Relaxed structures: ScSi2NbTe8

One point defect at a time was put into ScSi2NbTe8: Si vacancy (next to 1 Sc and 3 Te); Si vacancy (next to 1 Nb and 3 Te). The perfect cell has 36 atoms. Its lattice was held, and the atoms relaxed.

ScSi2NbTe8 (Cm), relaxed in PBEsol (GPAW):
{"group": "Cm", "cell": {"a": 15.786, "b": 3.812, "c": 10.708, "beta": 90.21}, "sites": [["Nb", "2a", 0.3466, 0, 0.7766], ["Sc", "2a", 0.1534, 0.5, 0.2676], ["Si", "2a", 0.2334, 0, 0.9633], ["Si", "2a", 0.2664, 0.5, 0.4602], ["Te", "2a", 0.014, 0, 0.2488], ["Te", "2a", 0.1027, 0, 0.4696], ["Te", "2a", 0.1224, 0.5, 0.9888], ["Te", "2a", 0.2224, 0.5, 0.6972], ["Te", "2a", 0.2858, 0, 0.1941], ["Te", "2a", 0.3774, 0, 0.5052], ["Te", "2a", 0.3949, 0.5, 0.9654], ["Te", "2a", 0.4806, 0.5, 0.7412]]}

A neutral Si vacancy (next to 1 Sc and 3 Te) in ScSi2NbTe8 (Cm), 36-atom cell, spin-polarized, relaxed in PBEsol (GPAW):
35
Lattice="7.8928 -5.7175 0.0151 7.8928 5.7175 0.0151 0.0196 0 10.7083" pbc="T T T"
Te 9.831 -3.813 0.12
Te 9.831 3.813 0.12
Te 9.792 0 0.26
Te 14.116 0 0.35
Te 6.272 -1.885 0.377
Si 11.576 -1.893 0.4
Si 3.701 0 0.371
Te 6.272 1.885 0.377
Si 11.576 1.893 0.4
Nb 5.495 -3.816 2.348
Nb 5.495 3.816 2.348
Nb 5.491 0 2.382
Te 15.489 0 2.775
Te 7.505 -1.932 2.94
Te 7.505 1.932 2.94
Te 3.515 -1.918 3.221
Te 3.515 1.918 3.221
Te 11.593 0 3.372
Te 5.943 -3.855 5.223
Te 5.943 3.855 5.223
Te 5.945 0 5.291
Te 1.625 0 5.669
Si 4.21 -1.987 5.761
Te 9.635 -1.807 5.771
Te 9.635 1.807 5.771
Si 4.21 1.987 5.761
Sc 10.336 -3.814 7.853
Sc 10.336 3.814 7.853
Te 8.068 -1.943 8.022
Te 0.223 0 8.018
Sc 10.236 0 8.007
Te 8.068 1.943 8.022
Te 12.394 -1.883 8.626
Te 4.53 0 8.615
Te 12.394 1.883 8.626

A neutral Si vacancy (next to 1 Nb and 3 Te) in ScSi2NbTe8 (Cm), 36-atom cell, spin-polarized, relaxed in PBEsol (GPAW):
35
Lattice="7.8928 -5.7175 0.0151 7.8928 5.7175 0.0151 0.0196 0 10.7083" pbc="T T T"
Te 9.8 -3.729 0.116
Te 9.8 -0.082 0.116
Te 9.833 3.812 0.135
Te 6.171 -1.906 0.391
Te 13.978 -0.11 0.377
Si 3.612 0.105 0.401
Si 11.505 1.801 0.416
Te 6.085 2.016 0.362
Nb 5.45 -3.877 2.383
Nb 5.45 0.066 2.383
Nb 5.563 3.812 2.464
Te 15.519 0.049 2.73
Te 7.626 1.857 2.715
Te 7.513 -1.906 2.792
Te 3.509 -1.906 3.229
Te 11.422 -0.07 3.245
Te 3.53 1.976 3.229
Te 5.957 -3.834 5.29
Te 5.957 0.022 5.29
Te 6.051 3.812 5.312
Te 9.537 -1.906 5.7
Te 1.678 -0.001 5.712
Te 9.571 1.907 5.728
Si 4.224 -1.906 5.752
Si 12.139 -0.07 5.814
Si 4.246 1.976 5.799
Sc 10.353 -3.773 7.939
Sc 10.353 -0.039 7.939
Sc 10.37 3.812 7.881
Te 8.135 -1.906 8.054
Te 0.306 -0.004 8.097
Te 8.198 1.91 8.112
Te 12.428 -1.906 8.585
Te 4.538 0.015 8.656
Te 12.431 1.891 8.671
